Cu2ZnSnSe2S2 (Cmm2)

This crystal was modelled from Cu2ZnSnS4 (P-42m) by replacing 50% of the S by Se in an ordered pattern.

Method
The geometry is from r2SCAN (our DFT code, 500 eV cutoff) under symmetry constraints. Values from PBEsol (our DFT code) and the machine-learned potential MACE-MPA-0 follow a separate relaxation.

Computing times, on virtual CPUs of a shared AMD EPYC server
Method | k-points | One run
r2SCAN (our DFT code) | 7×7×7 | 2 min on 1 CPU
PBEsol (our DFT code) | 7×7×7 | 79 s on 1 CPU
LAK (VASP) | 7×7×7 | not given
mBEEF (VASP) | 7×7×7 | not given
HSE06 (our DFT code) | 6×6×6 | 82 s on 6 CPUs
MACE-MPA-0 | n/a | under 1 s on 1 CPU
One run is the wall time to compute the 8-atom cell from scratch, at fixed geometry with those k-points, plus any analysis of its bands, orbitals and charges, which differs between methods.

The formation energy's elemental references include the S8 molecule. The density of states is a broadened average over interpolated bands, and can be 20% or more from the value at the Fermi level itself.

Structure
The crystal is orthorhombic (Cmm2). Its primitive cell in fractional coordinates:
a, b, c = 5.542, 5.542, 5.573 Å; α, β, γ = 90°, 90°, 89.38°
Se 0.2622 0.2622 0.2368
Se 0.7378 0.7378 0.2368
S 0.2552 0.7448 0.7706
S 0.7448 0.2552 0.7706
Cu 0.5 0 0.9781
Cu 0 0.5 0.9781
Zn 0.5 0.5 0.522
Sn 0 0 0.5071

Stability
At 0 K, r2SCAN finds no imaginary vibration at the zone centre. Its r2SCAN energy of mixing from Cu2ZnSnS4 and Cu2ZnSnSe4 in the P-42m structure is +7 meV/atom.

Properties
Formation energy (eV/atom): r2SCAN gives −0.523, PBEsol gives −0.422, MACE-MPA-0 gives −0.429
Volume per atom (Å³): r2SCAN gives 21.40, PBEsol gives 20.97, MACE-MPA-0 gives 22.11
Bulk modulus (GPa): PBEsol gives 73, MACE-MPA-0 gives 59
Density of states within 0.4 eV of E_F (states/eV per atom): r2SCAN gives 0.15, PBEsol gives 0.18
Shear modulus (GPa): PBEsol gives 27, MACE-MPA-0 gives 22

It has no band gap in r2SCAN, and the states at the Fermi level are mainly Cu d and Se p.